HfIr2Si2 (I4/mmm)

HfIr2Si2 was modelled from HfNi2Si2 (I4/mmm) by replacing Ni by Ir.

How was it computed?
We optimised the atoms and lattice with plane-wave r2SCAN, keeping the symmetry. For comparison we relaxed it with the hybrid HSE06, PBEsol and the machine-learned potential PET-OMat-S.

Computing times, on virtual CPUs of a shared AMD EPYC server
Method | k-points | One run
r2SCAN | 10×10×10 | 47 s on 1 CPU
PBEsol | 10×10×10 | 40 s on 1 CPU
r2SCAN+rVV10 | 10×10×10 | 28 s on 1 CPU
HSE06 | 8×8×8 | 46 s on 4 CPUs
PET-OMat-S | n/a | under 1 s on 1 CPU
One run is the wall time to compute the 5-atom cell from scratch, at fixed geometry with those k-points, plus any analysis of its bands, orbitals and charges, which differs between methods.

HSE06 tends to make a metal's bands too wide and its moments too large, so a GGA is often nearer to measurement. The density of states is a broadened average over interpolated bands, and can be 20% or more from the value at the Fermi level itself.

Where are the atoms?
The crystal is tetragonal (I4/mmm). Its primitive cell in extended XYZ format, in Å:
5
Lattice="0 -3.9555 0 -3.9555 0 0 1.9777 -1.9777 -4.894" pbc="T T T"
Si -1.978 -1.978 -1.135
Si 0 -3.955 -3.759
Ir -1.978 -3.955 -2.447
Ir 0 -1.978 -2.447
Hf 0 0 0

What is known of its stability?
At 0 K, r2SCAN finds no imaginary vibration at the zone centre.

What does the calculation predict?
Formation energy (eV/atom): r2SCAN gives −0.905, HSE06 gives −1.019, PBEsol gives −0.879, PET-OMat-S gives −0.847
Volume per atom (Å³): r2SCAN gives 15.31, HSE06 gives 15.23, PBEsol gives 15.18, PET-OMat-S gives 15.64
Bulk modulus (GPa): PBEsol gives 233, PET-OMat-S gives 207
Density of states at E_F (states/eV per atom): r2SCAN gives 0.30, HSE06 gives 0.26, PBEsol gives 0.31
Shear modulus (GPa): PBEsol gives 105, PET-OMat-S gives 82
Debye temperature from elasticity (K): PBEsol gives 373, PET-OMat-S gives 333
Highest phonon at Γ (cm⁻¹): r2SCAN gives 590, HSE06 gives 595, PBEsol gives 593, PET-OMat-S gives 574

It has no band gap in r2SCAN, and the states at the Fermi level are mainly Hf d and Ir d. It has none in HSE06 either.